Relaxed structures: Ge2BiSb3Te8

Biaxial strain was applied to a sheet of Ge2BiSb3Te8 in its plane. Positive strain is tensile. Only the atoms relaxed in the strained cells.

A sheet of Ge2BiSb3Te8, relaxed in r2SCAN (VASP):
14
Lattice="7.3865 0 0 0 4.2597 0 0 0 24.0848" pbc="T T F"
Te 0.002 0 6.416
Te 3.68 2.13 6.395
Ge 4.909 0 7.787
Ge 1.238 2.13 7.787
Te 2.489 0 10.058
Te 6.133 2.13 10.065
Sb 3.721 2.13 11.739
Bi 7.378 0 11.917
Te 4.888 0 13.882
Te 1.26 2.13 13.941
Sb 6.167 2.13 15.834
Sb 2.457 0 16.013
Te 7.365 0 17.601
Te 3.712 2.13 17.653

A sheet of Ge2BiSb3Te8, relaxed in PBE (VASP):
14
Lattice="7.4303 0 0 0 4.2849 0 0 0 24.0848" pbc="T T F"
Te 0.004 0 6.42
Te 3.701 2.142 6.4
Ge 4.942 0 7.805
Ge 1.244 2.142 7.815
Te 2.508 0 10.048
Te 6.161 2.142 10.04
Sb 3.736 2.142 11.764
Bi 7.423 0 11.883
Te 4.915 0 13.881
Te 1.271 2.142 13.93
Sb 6.199 2.142 15.853
Sb 2.475 0 15.986
Te 7.41 0 17.611
Te 3.738 2.142 17.652

A sheet of Ge2BiSb3Te8, +0.75% biaxial strain in its plane, relaxed in r2SCAN (VASP):
14
Lattice="7.4413 0 0 0 4.2915 0 0 0 24.0848" pbc="T T F"
Te 3.704 2.146 6.439
Te 0.005 0 6.465
Ge 4.944 0 7.817
Ge 1.248 2.146 7.824
Te 2.512 0 10.075
Te 6.173 2.146 10.075
Sb 3.75 2.146 11.742
Bi 7.431 0 11.909
Te 4.93 0 13.869
Te 1.265 2.146 13.92
Sb 6.214 2.146 15.81
Sb 2.474 0 15.978
Te 7.424 0 17.56
Te 3.736 2.146 17.606

A sheet of Ge2BiSb3Te8, +0.75% biaxial strain in its plane, relaxed in PBE (VASP):
14
Lattice="7.4845 0 0 0 4.3171 0 0 0 24.0848" pbc="T T F"
Te 3.727 2.159 6.435
Te 0.006 0 6.457
Ge 4.978 0 7.827
Ge 1.254 2.159 7.84
Te 2.531 0 10.065
Te 6.201 2.159 10.054
Sb 3.764 2.159 11.771
Bi 7.477 0 11.878
Te 4.955 0 13.871
Te 1.276 2.159 13.915
Sb 6.245 2.159 15.833
Sb 2.492 0 15.956
Te 7.467 0 17.575
Te 3.761 2.159 17.611

A sheet of Ge2BiSb3Te8, +1.5% biaxial strain in its plane, relaxed in r2SCAN (VASP):
14
Lattice="7.4967 0 0 0 4.3234 0 0 0 24.0848" pbc="T T F"
Te 0.01 0 6.495
Te 3.735 2.162 6.47
Ge 4.985 0 7.837
Ge 1.263 2.162 7.84
Te 2.534 0 10.09
Te 6.214 2.162 10.091
Sb 3.779 2.162 11.742
Bi 7.483 0 11.912
Te 4.971 0 13.86
Te 1.266 2.162 13.909
Sb 6.26 2.162 15.787
Sb 2.488 0 15.958
Te 7.481 0 17.527
Te 3.757 2.162 17.571

A sheet of Ge2BiSb3Te8, +1.5% biaxial strain in its plane, relaxed in PBE (VASP):
14
Lattice="7.5402 0 0 0 4.3492 0 0 0 24.0848" pbc="T T F"
Te 0.008 0 6.496
Te 3.754 2.175 6.47
Ge 5.014 0 7.852
Ge 1.267 2.175 7.865
Te 2.553 0 10.081
Te 6.243 2.175 10.069
Sb 3.792 2.175 11.772
Bi 7.531 0 11.878
Te 4.996 0 13.859
Te 1.281 2.175 13.9
Sb 6.292 2.175 15.809
Sb 2.509 0 15.929
Te 7.526 0 17.537
Te 3.786 2.175 17.57

A sheet of Ge2BiSb3Te8, +2.25% biaxial strain in its plane, relaxed in r2SCAN (VASP):
14
Lattice="7.5521 0 0 0 4.3554 0 0 0 24.0848" pbc="T T F"
Te 0.012 0 6.525
Te 3.761 2.178 6.498
Ge 5.021 0 7.852
Ge 1.274 2.178 7.857
Te 2.557 0 10.106
Te 6.256 2.178 10.105
Sb 3.81 2.178 11.742
Bi 7.536 0 11.915
Te 5.014 0 13.852
Te 1.267 2.178 13.898
Sb 6.31 2.178 15.764
Sb 2.503 0 15.941
Te 7.54 0 17.495
Te 3.779 2.178 17.537

A sheet of Ge2BiSb3Te8, +2.25% biaxial strain in its plane, relaxed in PBE (VASP):
14
Lattice="7.5959 0 0 0 4.3814 0 0 0 24.0848" pbc="T T F"
Te 0.01 0 6.535
Te 3.78 2.191 6.506
Ge 5.049 0 7.874
Ge 1.278 2.191 7.89
Te 2.576 0 10.099
Te 6.285 2.191 10.084
Sb 3.822 2.191 11.774
Bi 7.584 0 11.877
Te 5.038 0 13.849
Te 1.286 2.191 13.886
Sb 6.34 2.191 15.784
Sb 2.526 0 15.903
Te 7.585 0 17.499
Te 3.81 2.191 17.529
